Relaxed structures: MgZn5S6

One point defect at a time was put into MgZn5S6: S vacancy (site 1 of 6); S vacancy (site 4 of 6). The perfect cell has 36 atoms. Its lattice was held, and the atoms relaxed.

A neutral S vacancy (site 1 of 6) in MgZn5S6 (Cm), 36-atom cell, relaxed in PBE:
35
Lattice="-7.1801 -5.8152 -0.0053 7.1801 -5.8152 0.0053 -2.4725 0 8.906" pbc="T T T"
S -2.632 -5.803 0.048
S 4.568 -3.829 0.061
S 1.375 -9.67 0.561
S 1.222 -5.819 0.615
S 1.11 -1.948 0.6
Zn -6.104 -5.787 1.938
Zn 1.106 -7.818 1.972
Zn 1.068 -3.857 1.996
Mg -2.228 -1.99 2.204
Mg -2.255 -9.711 2.489
Mg -2.26 -5.852 2.462
S -0.94 -7.776 3.129
S 6.184 -5.865 3.118
S -0.999 -3.886 3.112
S 2.841 -7.761 3.557
S -4.432 -5.843 3.607
S 2.757 -3.889 3.635
Zn -4.59 -3.887 4.925
Zn -4.598 -7.763 4.974
Zn 2.66 -5.841 4.966
Zn -0.686 -7.805 5.47
Zn -7.935 -5.831 5.511
Zn -0.761 -3.846 5.45
S 0.501 -5.82 6.02
S 0.541 -9.69 6.127
S 0.484 -1.946 6.076
S -2.804 -7.796 6.534
S -2.856 -3.899 6.559
S 4.301 -5.933 6.656
Zn -2.904 -9.738 7.892
Zn -3.012 -5.864 7.873
Zn -3.464 -2.128 8.124
Zn 0.647 -5.465 8.269
Zn -6.42 -7.69 8.398
Zn -5.903 -3.551 8.441

A neutral S vacancy (site 4 of 6) in MgZn5S6 (Cm), 36-atom cell, relaxed in PBE:
35
Lattice="-7.1801 -5.8152 -0.0053 7.1801 -5.8152 0.0053 -2.4725 0 8.906" pbc="T T T"
S -2.59 -5.815 0.042
S 1.279 -9.755 0.637
S 1.256 -5.815 0.585
S 1.279 -1.875 0.637
Zn 1.038 -7.79 1.909
Zn 1.038 -3.841 1.909
Zn -6.147 -5.815 2.116
Mg -2.221 -9.751 2.43
Mg -2.221 -1.88 2.43
Mg -2.274 -5.815 2.47
S -0.985 -7.768 3.111
S -0.985 -3.863 3.111
S 6.164 -5.815 3.363
S 2.747 -7.793 3.589
S 2.747 -3.838 3.589
S -4.407 -5.815 3.698
Zn 2.19 -5.815 4.596
Zn -4.628 -7.744 5.042
Zn -4.628 -3.887 5.042
Zn -0.761 -7.798 5.458
Zn -0.761 -3.832 5.458
Zn -8.238 -5.815 5.89
S 0.438 -9.714 6.126
S 0.426 -5.815 6.054
S 0.438 -1.916 6.126
S -2.827 -7.869 6.58
S -2.827 -3.761 6.58
Zn -2.786 -10.093 7.733
Zn -2.786 -1.537 7.733
Zn -2.962 -5.815 7.865
Zn -6.253 -7.798 8.412
Zn 0.891 -5.815 8.393
Zn -6.253 -3.833 8.412
S 2.209 -7.686 8.886
S 2.209 -3.944 8.886
